Relaxed structures: PbSnO2

Hydrostatic pressure was applied to PbSnO2. The atoms and the lattice relaxed at each pressure.

PbSnO2 (Cmc21), unstable to distortion according to a learned potential, relaxed in rVV10:
{"group": "Cmc2_1", "cell": {"a": 4.852, "b": 5.237, "c": 11.853}, "sites": [["O", "4a", 0, 0.1142, 0.6869], ["O", "4a", 0, 0.406, 0.0503], ["Pb", "4a", 0, 0.0331, 0.4939], ["Sn", "4a", 0, 0.4802, 0.2274]]}

PbSnO2 (Cmc21), at 1.5 GPa, relaxed in rVV10:
{"group": "Cmc2_1", "cell": {"a": 4.826, "b": 5.171, "c": 11.595}, "sites": [["O", "4a", 0, 0.107, 0.6891], ["O", "4a", 0, 0.4125, 0.049], ["Pb", "4a", 0, 0.0334, 0.4905], ["Sn", "4a", 0, 0.4822, 0.2299]]}

PbSnO2 (Cmc21), at 3 GPa, relaxed in rVV10:
{"group": "Cmc2_1", "cell": {"a": 4.807, "b": 5.109, "c": 11.435}, "sites": [["O", "4a", 0, 0.0993, 0.6905], ["O", "4a", 0, 0.4194, 0.0483], ["Pb", "4a", 0, 0.0336, 0.4881], ["Sn", "4a", 0, 0.4847, 0.2315]]}

PbSnO2 (Cmc21), at 4.5 GPa, relaxed in rVV10:
{"group": "Cmc2_1", "cell": {"a": 4.789, "b": 5.048, "c": 11.322}, "sites": [["O", "4a", 0, 0.0912, 0.6915], ["O", "4a", 0, 0.4266, 0.048], ["Pb", "4a", 0, 0.0338, 0.4863], ["Sn", "4a", 0, 0.4876, 0.2327]]}
